Relaxed structures: TaV2

The amount of Sc in TaV2 was varied, by putting it in place of one Ta atom in cells of 24 and 12 atoms. In each cell the atoms and the lattice relaxed.

TaV2 (Fd-3m), relaxed in OFR2 (VASP):
{"group": "Fd-3m", "origin": 2, "cell": {"a": 7.071}, "sites": [["Ta", "8a", 0.125, 0.125, 0.125], ["V", "16d", 0, 0, 0.5]]}

Sc substituting for Ta in TaV2 (Fd-3m), 12.5% Sc, relaxed in PBEsol (our DFT code):
{"group": "P-43m", "cell": {"a": 7.074}, "sites": [["Sc", "1a", 0, 0, 0], ["Ta", "3c", 0, 0.5, 0.5], ["Ta", "4e", 0.2529, 0.2529, 0.2529], ["V", "4e", 0.3749, 0.3749, 0.6251], ["V", "12i", 0.1269, 0.1269, 0.6213]]}

Sc substituting for Ta in TaV2 (Fd-3m), 12.5% Sc, relaxed in r2SCAN (VASP):
{"group": "P-43m", "cell": {"a": 7.139}, "sites": [["Sc", "1a", 0, 0, 0], ["Ta", "3c", 0, 0.5, 0.5], ["Ta", "4e", 0.2536, 0.2536, 0.2536], ["V", "4e", 0.375, 0.375, 0.625], ["V", "12i", 0.1279, 0.1279, 0.6196]]}

Sc substituting for Ta in TaV2 (Fd-3m), 12.5% Sc, relaxed in HSE06 (our DFT code):
{"group": "P-43m", "cell": {"a": 7.125}, "sites": [["Sc", "1a", 0, 0, 0], ["Ta", "3c", 0, 0.5, 0.5], ["Ta", "4e", 0.2556, 0.2556, 0.2556], ["V", "4e", 0.3746, 0.3746, 0.6254], ["V", "12i", 0.1314, 0.1314, 0.6155]]}

Sc substituting for Ta in TaV2 (Fd-3m), 25% Sc, relaxed in PBEsol (our DFT code):
{"group": "P-4m2", "cell": {"a": 4.986, "c": 7.201}, "sites": [["Sc", "1c", 0.5, 0.5, 0.5], ["Ta", "1a", 0, 0, 0], ["Ta", "2g", 0, 0.5, 0.7572], ["V", "4j", 0, 0.2435, 0.3687], ["V", "4k", 0.2472, 0.5, 0.1223]]}

Sc substituting for Ta in TaV2 (Fd-3m), 25% Sc, relaxed in r2SCAN (VASP):
{"group": "P-4m2", "cell": {"a": 5.019, "c": 7.333}, "sites": [["Sc", "1c", 0.5, 0.5, 0.5], ["Ta", "1a", 0, 0, 0], ["Ta", "2g", 0, 0.5, 0.76], ["V", "4j", 0, 0.2398, 0.3649], ["V", "4k", 0.2479, 0.5, 0.1229]]}

Sc substituting for Ta in TaV2 (Fd-3m), 25% Sc, relaxed in OFR2 (VASP):
{"group": "P-4m2", "cell": {"a": 4.999, "c": 7.257}, "sites": [["Sc", "1c", 0.5, 0.5, 0.5], ["Ta", "1a", 0, 0, 0], ["Ta", "2g", 0, 0.5, 0.7584], ["V", "4j", 0, 0.2419, 0.367], ["V", "4k", 0.2474, 0.5, 0.1224]]}

Sc substituting for Ta in TaV2 (Fd-3m), 25% Sc, relaxed in HSE06 (our DFT code):
{"group": "P-4m2", "cell": {"a": 4.985, "c": 7.386}, "sites": [["Sc", "1c", 0.5, 0.5, 0.5], ["Ta", "1a", 0, 0, 0], ["Ta", "2g", 0, 0.5, 0.7634], ["V", "4j", 0, 0.2354, 0.3586], ["V", "4k", 0.2496, 0.5, 0.1252]]}
